Relaxed structures: ScNbF8

In ScNbF8, every Sc atom was replaced by Al, Ga or Tl. Each began in the structure of ScNbF8, and the atoms and the lattice relaxed within its symmetry.

ScNbF8 (Amm2), relaxed in PBEsol (VASP):
{"group": "Amm2", "cell": {"a": 6.95, "b": 6.209, "c": 5.525}, "sites": [["F", "4c", 0.2695, 0, 0.3991], ["F", "4c", 0.2931, 0, 0.8415], ["F", "4d", 0, 0.2419, 0.1257], ["F", "4e", 0.5, 0.2133, 0.1643], ["Nb", "2b", 0.5, 0, 0.564], ["Sc", "2a", 0, 0, 0.8749]]}

AlNbF8 (Amm2), relaxed in PBEsol (VASP):
{"group": "Amm2", "cell": {"a": 5.733, "b": 7.362, "c": 6.74}, "sites": [["Al", "2a", 0, 0, 0.9701], ["F", "4c", 0.245, 0, 0.8156], ["F", "4c", 0.2636, 0, 0.4097], ["F", "4d", 0, 0.1955, 0.0928], ["F", "4e", 0.5, 0.2459, 0.652], ["Nb", "2b", 0.5, 0, 0.5899]]}

GaNbF8 (Cmmm), unstable to distortion according to a learned potential, relaxed in PBEsol (VASP):
{"group": "Cmmm", "cell": {"a": 5.704, "b": 8.1, "c": 5.658}, "sites": [["F", "4i", 0, 0.214, 0], ["F", "4j", 0, 0.2702, 0.5], ["F", "8o", 0.24, 0.5, 0.2597], ["Ga", "2a", 0, 0, 0], ["Nb", "2c", 0, 0.5, 0.5]]}

TlNbF8 (Amm2), held on the lattice of ScNbF8, relaxed in PBEsol (VASP):
{"group": "Amm2", "cell": {"a": 6.949, "b": 6.209, "c": 5.524}, "sites": [["F", "4c", 0.2593, 0, 0.4218], ["F", "4c", 0.3142, 0, 0.8559], ["F", "4d", 0, 0.205, 0.1147], ["F", "4e", 0.5, 0.2104, 0.1739], ["Nb", "2b", 0.5, 0, 0.5723], ["Tl", "2a", 0, 0, 0.7951]]}
